Relaxed structures: InNbO3

Sheets with different numbers of (0001) layers were taken from layered InNbO3, stacked as in the bulk. Indices refer to the conventional cell of the ordered crystal (R-3). Each sheet stands free in vacuum, and its atoms and in-plane lattice relaxed.

InNbO3 (R-3), relaxed in r2SCAN+rVV10:
{"group": "R-3", "cell": {"a": 5.273, "c": 20.936}, "sites": [["In", "6c", 0, 0, 0.1206], ["Nb", "6c", 0, 0, 0.3418], ["O", "18f", 0.0033, 0.3739, 0.9478]]}

InNbO3 (R-3), relaxed in rVV10:
{"group": "R-3", "cell": {"a": 5.372, "c": 20.874}, "sites": [["In", "6c", 0, 0, 0.1225], ["Nb", "6c", 0, 0, 0.3428], ["O", "18f", 0.0029, 0.3793, 0.9467]]}

A sheet of InNbO3 (R-3), 1 layer, relaxed in r2SCAN+rVV10:
10
Lattice="5.2722 0 0 -2.6361 4.5658 0 0 0 18.0265" pbc="T T F"
In 0 0 6.491
O -0.966 1.708 7.919
O 1.64 2.875 7.919
O -0.674 4.548 7.919
Nb 2.636 1.522 8.821
Nb 0 3.044 9.205
O 3.31 0.018 10.108
O 0.996 1.691 10.108
O 3.602 2.858 10.108
In 0 0 11.535

A sheet of InNbO3 (R-3), 1 layer, relaxed in rVV10:
10
Lattice="5.3602 0 0 -2.6801 4.6421 0 0 0 18.0265" pbc="T T F"
In 0 0 6.46
O -0.995 1.753 7.901
O 1.66 2.904 7.901
O -0.665 4.627 7.901
Nb 2.68 1.547 8.807
Nb 0 3.095 9.22
O 3.345 0.015 10.126
O 1.02 1.738 10.126
O 3.675 2.889 10.126
In 0 0 11.566

A sheet of InNbO3 (R-3), 2 layers, relaxed in r2SCAN+rVV10:
20
Lattice="5.2729 0 0 -2.6365 4.5665 0 0 0 25.0424" pbc="T T F"
In 0 0 6.51
O -0.967 1.708 7.935
O 1.641 2.875 7.935
O -0.674 4.55 7.935
Nb 2.636 1.522 8.843
Nb 0 3.044 9.213
O 3.31 0.016 10.123
O 0.996 1.692 10.123
O 3.604 2.858 10.123
In 0 0 11.557
In 2.636 1.522 13.486
O -0.673 1.506 14.919
O 1.669 3.23 14.919
O -0.996 4.397 14.919
Nb 0 3.044 15.83
Nb 0 0 16.199
O 0.674 1.539 17.108
O -1.641 3.214 17.108
O 0.967 4.381 17.108
In 2.636 1.522 18.533

A sheet of InNbO3 (R-3), 2 layers, relaxed in rVV10:
20
Lattice="5.365 0 0 -2.6825 4.6463 0 0 0 25.0424" pbc="T T F"
In 0 0 6.472
O -0.997 1.754 7.909
O 1.662 2.906 7.909
O -0.665 4.632 7.909
Nb 2.683 1.549 8.818
Nb 0 3.098 9.223
O 3.339 0.014 10.135
O 1.025 1.747 10.135
O 3.683 2.885 10.135
In 0 0 11.583
In 2.683 1.549 13.459
O -0.657 1.534 14.907
O 1.682 3.31 14.907
O -1.025 4.448 14.907
Nb 0 3.098 15.82
Nb 0 0 16.224
O 0.665 1.563 17.133
O -1.662 3.289 17.133
O 0.997 4.441 17.133
In 2.683 1.549 18.57

A sheet of InNbO3 (R-3), 4 layers, relaxed in r2SCAN+rVV10:
40
Lattice="5.2732 0 0 -2.6366 4.5667 0 0 0 39.0741" pbc="T T F"
In 0 0 6.551
O -0.967 1.708 7.976
O 1.641 2.875 7.976
O -0.674 4.55 7.976
Nb 2.637 1.522 8.885
Nb 0 3.044 9.253
O 3.31 0.016 10.164
O 0.995 1.692 10.164
O 3.604 2.858 10.164
In 0 0 11.597
In 2.637 1.522 13.525
O -0.674 1.507 14.957
O 1.669 3.23 14.957
O -0.995 4.397 14.957
Nb 0 3.044 15.872
Nb 0 0 16.229
O 0.674 1.538 17.144
O -1.642 3.214 17.144
O 0.968 4.382 17.144
In 2.637 1.522 18.576
In 0 3.044 20.498
O 1.669 0.185 21.93
O 4.279 1.353 21.93
O 1.963 3.029 21.93
Nb 0 0 22.845
Nb 2.637 1.522 23.202
O 3.631 0.17 24.117
O 0.968 1.337 24.117
O 3.31 3.06 24.117
In 0 3.044 25.549
In 0 0 27.477
O -0.968 1.708 28.91
O 1.641 2.875 28.91
O -0.673 4.551 28.91
Nb 2.637 1.522 29.821
Nb 0 3.044 30.189
O 3.31 0.017 31.098
O 0.996 1.691 31.098
O 3.604 2.859 31.098
In 0 0 32.523

A sheet of InNbO3 (R-3), 4 layers, relaxed in rVV10:
40
Lattice="5.3673 0 0 -2.6837 4.6482 0 0 0 39.0741" pbc="T T F"
In 0 0 6.517
O -0.998 1.756 7.953
O 1.662 2.906 7.953
O -0.664 4.635 7.953
Nb 2.684 1.549 8.865
Nb 0 3.099 9.262
O 3.34 0.014 10.178
O 1.025 1.749 10.178
O 3.685 2.886 10.178
In 0 0 11.625
In 2.684 1.549 13.489
O -0.657 1.535 14.935
O 1.682 3.311 14.935
O -1.025 4.45 14.935
Nb 0 3.099 15.855
Nb 0 0 16.241
O 0.657 1.563 17.161
O -1.658 3.298 17.161
O 1.001 4.436 17.161
In 2.684 1.549 18.608
In 0 3.099 20.466
O 1.682 0.213 21.913
O 4.342 1.351 21.913
O 2.027 3.085 21.913
Nb 0 0 22.833
Nb 2.684 1.549 23.219
O 3.709 0.199 24.139
O 1.001 1.337 24.139
O 3.341 3.113 24.139
In 0 3.099 25.585
In 0 0 27.449
O -1.002 1.762 28.896
O 1.658 2.899 28.896
O -0.656 4.635 28.896
Nb 2.684 1.549 29.812
Nb 0 3.099 30.209
O 3.348 0.013 31.121
O 1.021 1.742 31.121
O 3.682 2.893 31.121
In 0 0 32.557
